Relaxed structures: NaLi2CrO4

In NaLi2CrO4, every Cr atom was replaced by Mo or W. Each began in the structure of NaLi2CrO4, and the atoms and the lattice relaxed within its symmetry.

NaLi2MoO4 (I-42m), spin-polarized, relaxed in PBEsol (VASP):
{"group": "I-42m", "cell": {"a": 5.234, "c": 6.752}, "sites": [["Li", "4d", 0, 0.5, 0.25], ["Mo", "2b", 0, 0, 0.5], ["Na", "2a", 0, 0, 0], ["O", "8i", 0.2155, 0.2155, 0.6347]]}

NaLi2WO4 (I-42m), unstable to distortion according to a learned potential, relaxed in PBEsol (VASP):
{"group": "I-42m", "cell": {"a": 5.29, "c": 6.794}, "sites": [["Li", "4d", 0, 0.5, 0.25], ["Na", "2a", 0, 0, 0], ["O", "8i", 0.2179, 0.2179, 0.6266], ["W", "2b", 0, 0, 0.5]]}

NaLi2MoO4 (I-42m), held on the lattice of NaLi2CrO4, spin-polarized, relaxed in r2SCAN (VASP):
{"group": "I-42m", "cell": {"a": 4.95, "c": 7.323}, "sites": [["Li", "4d", 0, 0.5, 0.25], ["Mo", "2b", 0, 0, 0.5], ["Na", "2a", 0, 0, 0], ["O", "8i", 0.2124, 0.2124, 0.6472]]}

NaLi2MoO4 (I-42m), held on the lattice of NaLi2CrO4, spin-polarized, relaxed in PBEsol (VASP):
{"group": "I-42m", "cell": {"a": 5.008, "c": 7.082}, "sites": [["Li", "4d", 0, 0.5, 0.25], ["Mo", "2b", 0, 0, 0.5], ["Na", "2a", 0, 0, 0], ["O", "8i", 0.2167, 0.2167, 0.6412]]}
